Crystal record: Sc2O2S (I4/mmm)

Sc2O2S was derived from Bi2O2Se (I4/mmm) by replacing Se by S, then replacing Bi by Sc.

Structure relaxed by PBEsol in the program VASP. Relaxed separately: the machine-learned potential MACE-MPA-0.

Computing times, on virtual CPUs of a shared server
Method | k-points | One run
PBEsol (VASP) | 11×11×11 | 4.2 min on 1 CPU
MACE-MPA-0 | n/a | under 1 s on 1 CPU
One run is the wall time to compute the 5-atom cell from scratch, at fixed geometry with those k-points, plus any analysis of its bands, orbitals and charges, which differs between methods.

A machine-learned potential finds that this structure, once disturbed, distorts and gains at least 160 meV per atom. The formation energy's elemental references include the S8 molecule. In PBEsol, the valence edge lies off the points of symmetry and was only roughly located, which at times puts the hole mass 10% or more off.

Property | PBEsol | MACE-MPA-0
Band gap (eV) | 1.74 | n/a
Formation energy (eV/atom) | −2.995 | −2.992
Volume per atom (Å³) | 13.75 | 14.05
Harmonic-mean electron mass (m_e) | 4.667 | n/a
Harmonic-mean hole mass (m_e) | 0.60 | n/a
Highest TO phonon at Γ (cm⁻¹) | 626 | 578

In PBEsol the gap is indirect; the valence edge is mainly S p; the conduction edge is mainly Sc d.

A sample of this composition has been made, with a cell that fits P63/mmc (Julien-Pouzol et al., 1978).

At 0 K, PBEsol finds it unstable, with imaginary vibration at the zone centre (down to 68i cm⁻¹).

The crystal is tetragonal (I4/mmm). Its primitive cell in fractional coordinates:
a, b, c = 3.533, 3.533, 6.049 Å; α, β, γ = 106.98°, 73.02°, 90°
O 0.25 0.25 0.5
O 0.75 0.75 0.5
S 0 0 0
Sc 0.3443 0.6557 0.3114
Sc 0.6557 0.3443 0.6886